Relaxed structures: Bi4AsO4I

A uniaxial stress strained Bi4AsO4I along [001]. Positive strain is tensile. Indices refer to the conventional cell of the ordered crystal (C2/m). The atoms and the rest of the lattice relaxed, so that the only stress is the imposed one.

Bi4AsO4I (C2/m), unstable to distortion according to a learned potential, relaxed in r2SCAN:
{"group": "C2/m", "cell": {"a": 13.019, "b": 3.916, "c": 8.253, "beta": 104.57}, "sites": [["As", "2c", 0, 0, 0.5], ["Bi", "4i", 0.135, 0.5, 0.3773], ["Bi", "4i", 0.1675, 0.5, 0.8339], ["I", "2a", 0, 0, 0], ["O", "4i", 0.2447, 0.5, 0.1143], ["O", "4i", 0.2486, 0, 0.3785]]}

Bi4AsO4I (C2/m), -1.5% uniaxial strain along [001], relaxed in r2SCAN:
{"group": "C2/m", "cell": {"a": 13.041, "b": 3.933, "c": 8.13, "beta": 104.44}, "sites": [["As", "2c", 0, 0, 0.5], ["Bi", "4i", 0.1355, 0.5, 0.3744], ["Bi", "4i", 0.1666, 0.5, 0.8331], ["I", "2a", 0, 0, 0], ["O", "4i", 0.2457, 0.5, 0.1162], ["O", "4i", 0.2479, 0, 0.3784]]}

Bi4AsO4I (C2/m), -1.5% uniaxial strain along [001], relaxed in PBEsol:
{"group": "C2/m", "cell": {"a": 12.89, "b": 3.919, "c": 7.979, "beta": 105.71}, "sites": [["As", "2c", 0, 0, 0.5], ["Bi", "4i", 0.136, 0.5, 0.3607], ["Bi", "4i", 0.1625, 0.5, 0.8248], ["I", "2a", 0, 0, 0], ["O", "4i", 0.2442, 0.5, 0.1216], ["O", "4i", 0.2456, 0, 0.3785]]}

Bi4AsO4I (C2/m), -0.75% uniaxial strain along [001], relaxed in r2SCAN:
{"group": "C2/m", "cell": {"a": 13.029, "b": 3.925, "c": 8.192, "beta": 104.51}, "sites": [["As", "2c", 0, 0, 0.5], ["Bi", "4i", 0.1352, 0.5, 0.3759], ["Bi", "4i", 0.167, 0.5, 0.8335], ["I", "2a", 0, 0, 0], ["O", "4i", 0.2452, 0.5, 0.1152], ["O", "4i", 0.2483, 0, 0.3785]]}

Bi4AsO4I (C2/m), -0.75% uniaxial strain along [001], relaxed in PBEsol:
{"group": "C2/m", "cell": {"a": 12.879, "b": 3.908, "c": 8.039, "beta": 105.78}, "sites": [["As", "2c", 0, 0, 0.5], ["Bi", "4i", 0.1357, 0.5, 0.362], ["Bi", "4i", 0.163, 0.5, 0.8253], ["I", "2a", 0, 0, 0], ["O", "4i", 0.2436, 0.5, 0.1207], ["O", "4i", 0.246, 0, 0.3787]]}

Bi4AsO4I (C2/m), +0.75% uniaxial strain along [001], relaxed in r2SCAN:
{"group": "C2/m", "cell": {"a": 13.007, "b": 3.909, "c": 8.316, "beta": 104.64}, "sites": [["As", "2c", 0, 0, 0.5], ["Bi", "4i", 0.1348, 0.5, 0.3788], ["Bi", "4i", 0.1679, 0.5, 0.8343], ["I", "2a", 0, 0, 0], ["O", "4i", 0.2443, 0.5, 0.1133], ["O", "4i", 0.249, 0, 0.3786]]}

Bi4AsO4I (C2/m), +0.75% uniaxial strain along [001], relaxed in PBEsol:
{"group": "C2/m", "cell": {"a": 12.854, "b": 3.887, "c": 8.161, "beta": 105.93}, "sites": [["As", "2c", 0, 0, 0.5], ["Bi", "4i", 0.1352, 0.5, 0.3647], ["Bi", "4i", 0.1639, 0.5, 0.8262], ["I", "2a", 0, 0, 0], ["O", "4i", 0.2424, 0.5, 0.1188], ["O", "4i", 0.2469, 0, 0.3789]]}

Bi4AsO4I (C2/m), +1.5% uniaxial strain along [001], relaxed in r2SCAN:
{"group": "C2/m", "cell": {"a": 12.996, "b": 3.902, "c": 8.378, "beta": 104.7}, "sites": [["As", "2c", 0, 0, 0.5], ["Bi", "4i", 0.1346, 0.5, 0.3804], ["Bi", "4i", 0.1683, 0.5, 0.8348], ["I", "2a", 0, 0, 0], ["O", "4i", 0.2439, 0.5, 0.1123], ["O", "4i", 0.2493, 0, 0.3786]]}

Bi4AsO4I (C2/m), +1.5% uniaxial strain along [001], relaxed in PBEsol:
{"group": "C2/m", "cell": {"a": 12.842, "b": 3.877, "c": 8.222, "beta": 106.04}, "sites": [["As", "2c", 0, 0, 0.5], ["Bi", "4i", 0.135, 0.5, 0.3657], ["Bi", "4i", 0.1644, 0.5, 0.8266], ["I", "2a", 0, 0, 0], ["O", "4i", 0.2419, 0.5, 0.118], ["O", "4i", 0.2473, 0, 0.379]]}

Bi4AsO4I (C2/m), +1.5% uniaxial strain along [001], other dimensions held, relaxed in r2SCAN:
{"group": "C2/m", "cell": {"a": 13.033, "b": 3.916, "c": 8.378, "beta": 104.8}, "sites": [["As", "2c", 0, 0, 0.5], ["Bi", "4i", 0.1347, 0.5, 0.3809], ["Bi", "4i", 0.1686, 0.5, 0.835], ["I", "2a", 0, 0, 0], ["O", "4i", 0.2444, 0.5, 0.1121], ["O", "4i", 0.249, 0, 0.3783]]}

Bi4AsO4I (C2/m), +1.5% uniaxial strain along [001], other dimensions held, relaxed in PBEsol:
{"group": "C2/m", "cell": {"a": 12.881, "b": 3.897, "c": 8.222, "beta": 106.07}, "sites": [["As", "2c", 0, 0, 0.5], ["Bi", "4i", 0.1351, 0.5, 0.3667], ["Bi", "4i", 0.1649, 0.5, 0.8271], ["I", "2a", 0, 0, 0], ["O", "4i", 0.2424, 0.5, 0.1178], ["O", "4i", 0.2469, 0, 0.3786]]}
